Computed properties of Y4Ag4Se3STe4 (Cm)

This crystal was built from LaAgSeTe (R-3m) by replacing La by Y, then replacing 25% of the Se by S in an ordered pattern.

How was it computed?
The geometry is from r2SCAN (VASP, 450 eV cutoff) under symmetry constraints. Single-point runs followed with the hybrid HSE06 (VASP).

Computing times, on virtual CPUs of a shared Intel Xeon server
Method | k-points | One run
r2SCAN (VASP) | 5×3×5 | not given
r2SCAN (GPAW) | 5×3×5 | 23 min on 8 CPUs
HSE06 (VASP) | 3×2×3 | not given
One run is the wall time to compute the 16-atom cell from scratch, at fixed geometry with those k-points, plus any analysis of its bands, orbitals and charges, which differs between methods.

Spin-orbit coupling is left out of the properties listed below, though the crystal holds Te. The formation energy's elemental references include the S8 molecule.

What does the calculation predict?
Property | Method and value
Band gap (eV) | r2SCAN gives 1.90, HSE06 gives 2.36
Formation energy (eV/atom) | r2SCAN gives −1.280
Volume per atom (Å³) | r2SCAN gives 26.93
Harmonic-mean electron mass (m_e) | r2SCAN gives 0.577

In r2SCAN the gap is indirect; the valence edge is mainly Te p and Se p; the conduction edge is mainly Y d.

What is known of its stability?
At 0 K, the machine-learned potential MACE-MPA-0 finds no imaginary vibration in a supercell of 64 atoms. Its r2SCAN energy of mixing from YAgSeTe and YAgSTe in the R-3m structure is +3 meV/atom.

Where are the atoms?
data_Y4Ag4Se3STe4
_symmetry_space_group_name_H-M 'Cm'
_symmetry_Int_Tables_number 8
_cell_length_a 23.848
_cell_length_b 4.578
_cell_length_c 7.941
_cell_angle_alpha 90
_cell_angle_beta 96.35
_cell_angle_gamma 90
loop_
_atom_site_label
_atom_site_fract_x
_atom_site_fract_y
_atom_site_fract_z
S1 0.4546 0 0.1528
Se1 0.9548 0 0.6502
Se2 0.5442 0 0.8494
Se3 0.0439 0 0.3472
Ag1 0.2833 0 0.0984
Ag2 0.7836 0 0.5904
Ag3 0.7164 0 0.9054
Ag4 0.2179 0 0.4056
Te1 0.1637 0 0.0552
Te2 0.6638 0 0.5542
Te3 0.836 0 0.9449
Te4 0.3371 0 0.4452
Y1 0.081 0 0.6939
Y2 0.5788 0 0.1927
Y3 0.9206 0 0.2976
Y4 0.4203 0 0.8169